Relaxed structures: Mn2Ge

Films of Mn2Ge with (001) faces were cut to different thicknesses. Each has the bulk's composition, and bare surfaces. The in-plane lattice was held at the bulk's, and all atoms relaxed.

The (001) surface of Mn2Ge (I4/mmm), 6.1 Å film, spin-polarized, relaxed in PBEsol:
6
Lattice="3.5159 0 0 0 3.5159 0 0 0 16.9907" pbc="T T F"
Ge 0 0 6.688
Mn 1.758 1.758 6.719
Mn 1.758 0 8.495
Mn 0 1.758 8.495
Ge 0 0 10.303
Mn 1.758 1.758 10.271

The (001) surface of Mn2Ge (I4/mmm), 12.3 Å film, spin-polarized, relaxed in PBEsol:
12
Lattice="3.5159 0 0 0 3.5159 0 0 0 23.1351" pbc="T T F"
Ge 0 0 6.716
Mn 1.758 1.758 6.759
Mn 1.758 0 8.536
Mn 0 1.758 8.536
Ge 0 0 10.248
Mn 1.758 1.758 10.449
Mn 0 0 12.686
Ge 1.758 1.758 12.887
Mn 1.758 0 14.599
Mn 0 1.758 14.599
Mn 0 0 16.376
Ge 1.758 1.758 16.419

The (001) surface of Mn2Ge (I4/mmm), 18.4 Å film, spin-polarized, relaxed in PBEsol:
18
Lattice="3.5159 0 0 0 3.5159 0 0 0 29.2795" pbc="T T F"
Ge 0 0 6.734
Mn 1.758 1.758 6.784
Mn 1.758 0 8.554
Mn 0 1.758 8.554
Ge 0 0 10.26
Mn 1.758 1.758 10.475
Mn 0 0 12.681
Ge 1.758 1.758 12.906
Mn 1.758 0 14.64
Mn 0 1.758 14.64
Ge 1.758 1.758 16.374
Mn 0 0 16.599
Mn 1.758 1.758 18.805
Ge 0 0 19.02
Mn 1.758 0 20.726
Mn 0 1.758 20.726
Ge 0 0 22.546
Mn 1.758 1.758 22.495
